Relaxed structures: Na2AgBi3S6

In Na2AgBi3S6, one Bi atom in 6 (site 2 of 2) was replaced by Zn or Sb. All runs used one cell of 24 atoms, in which the atoms and the lattice relaxed.

Na2AgBi3S6 (P-1), relaxed in PBE:
{"group": "P-1", "cell": {"a": 4.053, "b": 7.13, "c": 10.679, "alpha": 108.8, "beta": 100.93, "gamma": 90.01}, "sites": [["Ag", "1e", 0.5, 0.5, 0], ["Bi", "1a", 0, 0, 0], ["Bi", "2i", 0.3358, 0.6653, 0.6716], ["Na", "2i", 0.1663, 0.8308, 0.3328], ["S", "2i", 0.0772, 0.413, 0.1539], ["S", "2i", 0.2462, 0.2579, 0.492], ["S", "2i", 0.4156, 0.0689, 0.8311]]}

Zn substituting for Bi (site 2 of 2) in Na2AgBi3S6 (P-1), 1 in 6, relaxed in PBE:
24
Lattice="-1.4925 7.7577 -0.0031 -1.5084 -4.3191 6.7887 9.7527 3.9054 0.0029" pbc="T T T"
Zn 0 0 0
Bi -0.746 3.879 -0.002
S 7.666 5.34 0.377
S 6.83 9.529 0.353
Na 6.005 3.192 1.142
Na 5.396 7.066 1.179
S 4.4 0.846 1.742
S 3.604 4.734 1.691
Bi 2.17 2.397 2.23
Bi 1.387 6.345 2.209
S 0.507 0.104 2.762
S -0.22 3.988 2.82
Ag -0.754 -2.16 3.394
Ag -1.5 1.719 3.393
S 6.972 3.355 3.968
S 6.245 7.24 4.027
Bi 5.365 0.999 4.58
Bi 4.581 4.947 4.559
S 2.352 6.498 5.046
S 3.147 2.61 5.097
Na 1.356 0.278 5.609
Na 0.746 4.152 5.646
S -0.078 -2.185 6.435
S -0.915 2.004 6.411

Sb substituting for Bi (site 2 of 2) in Na2AgBi3S6 (P-1), 1 in 6, relaxed in PBE:
24
Lattice="-1.5344 7.9333 0.0005 -1.5397 -4.4118 6.7213 9.8958 3.9687 -0.0231" pbc="T T T"
Sb 0 0 0
Bi -0.767 3.967 0
S 6.874 9.592 0.45
S 7.658 5.559 0.458
Na 6.085 3.235 1.121
Na 5.34 7.201 1.131
S 4.477 0.861 1.723
S 3.695 4.83 1.711
Bi 2.22 2.482 2.235
Bi 1.449 6.457 2.233
S 0.616 0.117 2.729
S -0.127 4.089 2.773
Ag -0.77 -2.206 3.361
Ag -1.537 1.761 3.361
S 6.948 3.401 3.925
S 6.206 7.373 3.969
Bi 5.373 1.033 4.466
Bi 4.601 5.008 4.463
S 3.127 2.66 4.988
S 2.344 6.629 4.976
Na 1.482 0.29 5.567
Na 0.736 4.255 5.578
S -0.053 -2.102 6.249
S -0.837 1.932 6.241
